Crystal record: Ti3MoS8 (P-6m2)

This crystal was modelled from W3MoS8 (P-6m2; itself made from WS2 by substitution) by replacing W by Ti.

The geometry is from PBE+D3(BJ) (VASP, 450 eV cutoff) under symmetry constraints.

Computing times, on virtual CPUs of a shared server
Method | k-points | One run
PBE+D3(BJ) (VASP) | 11×11×1 | 4.1 min on 1 CPU
TPSS (VASP) | 11×11×1 | 17 min on 2 CPUs
HSE06 (VASP) | 6×6×1 | 11 min on 12 CPUs
One run is the wall time to compute the 12-atom cell from scratch, at fixed geometry with those k-points, plus any analysis of its bands, orbitals and charges, which differs between methods.

The density of states is a broadened average over interpolated bands, and can be 20% or more from the value at the Fermi level itself. The orbitals' densities at the program's own Fermi level add up to more than the PBE+D3(BJ) density of states. Two such values in three are over 10% too low, and some by half. The formation energy's elemental references include the S8 molecule.

Formation energy (eV/atom): PBE+D3(BJ) gives −1.185
Volume per atom (Å³): PBE+D3(BJ) gives 17.97
Density of states within 0.4 eV of E_F (states/eV per atom): PBE+D3(BJ) gives 0.27

It has no band gap in PBE+D3(BJ), and the states at the Fermi level are mainly Ti d and S p. The tight-binding model GFN1-xTB disagrees on the density of states within 0.4 eV of E_F, giving 0.52 states/eV per atom.

Hexagonal, P-6m2 (No. 187), with a = 3.259 Å, c = 23.438 Å
S 2i (2/3, 1/3, 0.1850), 2g (0, 0, 0.0645), 2i (2/3, 1/3, 0.3140), 2g (0, 0, 0.4349)
Mo 1f (2/3, 1/3, 1/2)
Ti 1e (2/3, 1/3, 0), 2g (0, 0, 0.2493)